Crystal record: CdZnAl4O8 (R3m)

This crystal was modelled from CdZnIn4O8 (R3m) by replacing In by Al.

r2SCAN: meta-GGA DFT (our DFT code), gave the structure
HSE06: hybrid DFT (our DFT code), at the r2SCAN geometry

Computing times, on virtual CPUs of a shared AMD EPYC server
Method | k-points | One run
r2SCAN (our DFT code) | 5×5×5 | 47 s on 1 CPU
mBJ (VASP) | 5×5×5 | not given
TASK (VASP) | 5×5×5 | not given
HSE06 (our DFT code) | 3×3×3 | 50 s on 1 CPU
N12-SX (VASP) | 3×3×3 | not given
One run is the wall time to compute the 14-atom cell from scratch, at fixed geometry with those k-points, plus any analysis of its bands, orbitals and charges, which differs between methods.

For the thermal conductivity, force constants were fitted to randomly displaced supercells, with k-meshes of their own, for the phonons' Boltzmann equation with three-phonon, four-phonon and isotope scattering. The crystal is perfect, ordered and at its 0 K volume, and conduction and scattering by electrons are left out. With r2SCAN or PBEsol, half of about 90 measured crystals came within a fifth and nine in ten within a factor of 2, not counting the softest and most anharmonic, for which no value is given. Heat that tunnels between modes is added, by Wigner's formula. A random alloy can conduct several times less than an ordered one, and tens of times less if its masses differ widely. A learned potential lacks long-range dipole forces, and is typically 10 to 25% from DFT.

Band gap (eV): r2SCAN gives 3.09, HSE06 gives 4.23
Formation energy (eV/atom): r2SCAN gives −2.676
Volume per atom (Å³): r2SCAN gives 10.07
Mean lattice thermal conductivity at 300 K (W/(m K)): r2SCAN gives 5.63

In r2SCAN the gap is nearly direct; the valence edge is mainly O p; the conduction edge is mainly Al s and O s.

At 0 K, r2SCAN finds no imaginary vibration at the zone centre.

The crystal is trigonal (R3m). Its primitive cell in extended XYZ format, in Å:
14
Lattice="2.8962 1.6721 4.8509 -2.8962 1.6721 4.8509 0 -3.3443 4.8509" pbc="T T T"
O 0 0 2.139
O 0 0 9.101
O 1.403 -0.81 6.87
O 0 1.62 6.87
O -1.403 -0.81 6.87
O -1.271 0.734 4.091
O 0 -1.468 4.091
O 1.271 0.734 4.091
Zn 0 0 5.497
Cd 0 0 0.089
Al 0 0 11.063
Al -1.486 0.858 7.961
Al 0 -1.716 7.961
Al 1.486 0.858 7.961